Tetragonal PtCo2CuAl4 from first principles

PtCo2CuAl4 was modelled from PtNi3Al4 (Im-3m; itself made from NiAl by substitution) by replacing Ni by Cu, then replacing 66.7% of the Cu by Co in an ordered pattern.

Method
Structure relaxed by r2SCAN in the program VASP. Also run on that structure: the hybrid HSE06 (our DFT code). Relaxed separately: PBEsol (VASP).

Computing times, on virtual CPUs of a shared AMD EPYC server
Method | k-points | One run
r2SCAN (VASP) | 9×9×9 | not given
PBEsol (VASP) | 9×9×9 | not given
HSE06 (our DFT code) | 7×7×7 | 74 s on 8 CPUs
PBEsol+DMFT (w2dynamics) | 10×10×10 | not given
One run is the wall time to compute the 8-atom cell from scratch, at fixed geometry with those k-points, plus any analysis of its bands, orbitals and charges, which differs between methods. DMFT's k-points and times are for primitive cells, which can have fewer atoms, and one run covers its bands and all the iterations of its loop.

r2SCAN tends to overstate a metal's moments. Optical values are for the mean permittivity over polarisations, from direct transitions, broadened by 0.1 eV or more, and lack excitons, local fields and phonons. They have a k-mesh of their own (14×14×14), which can leave them a few per cent off. Free electrons have Gaussian fillings of 0.2 eV here, and an assumed damping of 0.1 eV. In tests on known metals, the reflectance of orange or red light was typically 5 points off, but up to 30 in coloured ones such as copper and gold. HSE06 tends to make a metal's bands too wide and its moments too large, so a GGA is often nearer to measurement. Bulk PtCo2CuAl4 was computed with parallel spins. At its relaxed geometry under PBEsol, the lower of two antiparallel starts ends within 15 meV per magnetic atom, so the true order is left open. That test may not hold for r2SCAN, which finds much larger moments.

Structure
The crystal is tetragonal (I4/mmm). Its primitive cell in extended XYZ format, in Å:
8
Lattice="-2.8987 2.8987 3.0272 2.8987 -2.8987 3.0272 2.8987 2.8987 -3.0272" pbc="T T T"
Al 1.449 1.449 -1.514
Al -1.449 1.449 1.514
Al 1.449 -1.449 1.514
Al 1.449 1.449 1.514
Cu 0 0 3.027
Co 2.899 0 0
Co 0 2.899 0
Pt 0 0 0

Properties
Property | Method and value
Formation energy (eV/atom) | r2SCAN gives −0.605, PBEsol gives −0.580
Spin moment per atom (μB) | r2SCAN gives 0.28, HSE06 gives 0.35, PBEsol gives 0.15
Volume per atom (Å³) | r2SCAN gives 12.72, PBEsol gives 12.54
Reflectance at 589 nm (%) | r2SCAN gives 45.3, PBEsol gives 41.5
Refractive index at 589 nm | r2SCAN gives 3.04, PBEsol gives 3.14

It has no band gap in r2SCAN. It has none in HSE06 either. The force field EAM has no result, as it relaxes the crystal to another structure. Dynamical mean-field theory (PBEsol+DMFT in w2dynamics; U = 7.3 eV and J = 0.88 eV on Co d) describes the paramagnet at 600 K. Such results depend on U and J. The paramagnet is a Fermi liquid. It has a mass enhancement of 1.6 and no large unscreened d moment.